Trigonal Ga7AlAs2Sb6 from first principles

Ga7AlAs2Sb6 was built from Ga7AlP2Sb6 (R3m; itself made from GaSb by substitution) by replacing P by As.

Method
We optimised the atoms and lattice with plane-wave r2SCAN in VASP, keeping the symmetry. We then ran the hybrid HSE06 (VASP) on the result. For comparison we relaxed it with PBEsol (VASP) and the machine-learned potential PET-MAD-S 1.6.

Computing times, on virtual CPUs of a shared Intel Xeon server
Method | k-points | One run
r2SCAN (VASP) | 9×9×9 | 7.9 min on 16 CPUs
PBEsol (VASP) | 9×9×9 | 4.1 min on 16 CPUs
MS0 (VASP) | 9×9×9 | 8 min on 12 CPUs
HSE06 (VASP) | 4×4×4 | 71 min on 16 CPUs
PET-MAD-S 1.6 | n/a | under 1 s on 1 CPU
One run is the wall time to compute the 16-atom cell from scratch, at fixed geometry with those k-points, plus any analysis of its bands, orbitals and charges, which differs between methods. Semilocal runs correct the energies, forces and stresses of HSE06 (VASP) for a coarse k-mesh, and a single run's time leaves them out.

Spin-orbit coupling is left out of the properties listed below, though the crystal holds Sb. The HSE06 k-mesh is coarse, which can put its gap about 0.1 eV off.

Structure
data_Ga7AlAs2Sb6
_symmetry_space_group_name_H-M 'R3m'
_symmetry_Int_Tables_number 160
_cell_length_a 4.268
_cell_length_b 4.268
_cell_length_c 83.468
_cell_angle_alpha 90
_cell_angle_beta 90
_cell_angle_gamma 120
loop_
_atom_site_label
_atom_site_fract_x
_atom_site_fract_y
_atom_site_fract_z
Al1 0 0 0.5035
As1 0 0 0.9047
As2 0 0 0.533
Ga1 0 0 0.9989
Ga2 0 0 0.6228
Ga3 0 0 0.2466
Ga4 0 0 0.8752
Ga5 0 0 0.1272
Ga6 0 0 0.7511
Ga7 0 0 0.375
Sb1 0 0 0.6546
Sb2 0 0 0.2785
Sb3 0 0 0.1589
Sb4 0 0 0.7828
Sb5 0 0 0.4067
Sb6 0 0 0.0306

Al has 1 As at 2.46 and 3 Sb at 2.64 Å.

Properties
Property | r2SCAN | HSE06 | PBEsol | PET-MAD-S 1.6
Band gap (eV) | 0.00 | 0.16 | 0.00 | n/a
Formation energy (eV/atom) | −0.268 | n/a | −0.148 | −0.273
Volume per atom (Å³) | 27.43 | n/a | 27.20 | 27.44
Bulk modulus (GPa) | n/a | n/a | n/a | 53

It has no band gap in r2SCAN.

Stability
At 0 K, PET-MAD-S 1.6 finds no imaginary vibration in a supercell of 64 atoms.